Computed properties of Sr2Mn2ZnSb3 (I4mm)

Sr2Mn2ZnSb3 was built from Sr2Mn2ZnBi3 (I4mm; itself made from SrMnBi2 by substitution) by replacing Bi by Sb.

The geometry is from PBEsol (420 eV cutoff) under symmetry constraints. Single-point runs followed with r2SCAN. Values from the machine-learned potential SevenNet-0 follow a separate relaxation.

Computing times, on virtual CPUs of a shared Intel Xeon (Granite Rapids) server
Method | k-points | One run
PBEsol | 9×9×9 | 2 min on 4 CPUs
r2SCAN | 9×9×9 | 7.1 min on 2 CPUs
SevenNet-0 | n/a | under 1 s on 1 CPU
One run is the wall time to compute the 8-atom cell from scratch, at fixed geometry with those k-points, plus any analysis of its bands, orbitals and charges, which differs between methods.

The density of states is a broadened average over interpolated bands, and can be 20% or more from the value at the Fermi level itself. The formation energy's elemental references include antiferromagnetic fcc Mn. Bulk Sr2Mn2ZnSb3 was computed with parallel spins. At its relaxed geometry under PBEsol, the lower of two antiparallel starts ends within 15 meV per magnetic atom, so the true order is left open.

Property | PBEsol | SevenNet-0 | r2SCAN
Formation energy (eV/atom) | −0.212 | −0.311 | n/a
Spin moment per atom (μB) | 0.77 | n/a | 0.90
Volume per atom (Å³) | 25.46 | 27.26 | n/a
Density of states at E_F (states/eV per atom) | 0.65 | n/a | 0.26

It has no band gap in PBEsol.

At 0 K, SevenNet-0 finds it unstable, with imaginary vibration at the zone centre (down to 33i cm⁻¹).

The crystal is tetragonal, I4mm (No. 107), with a = 4.318 Å, c = 21.854 Å. Its sites are Mn 4b (0, 1/2, 0.2452); Zn 2a (0, 0, 0.6910); Sr 2a (0, 0, 0.1225), 2a (0, 0, 0.8793); Sb 4b (0, 1/2, 0.0004), 2a (0, 0, 0.3159).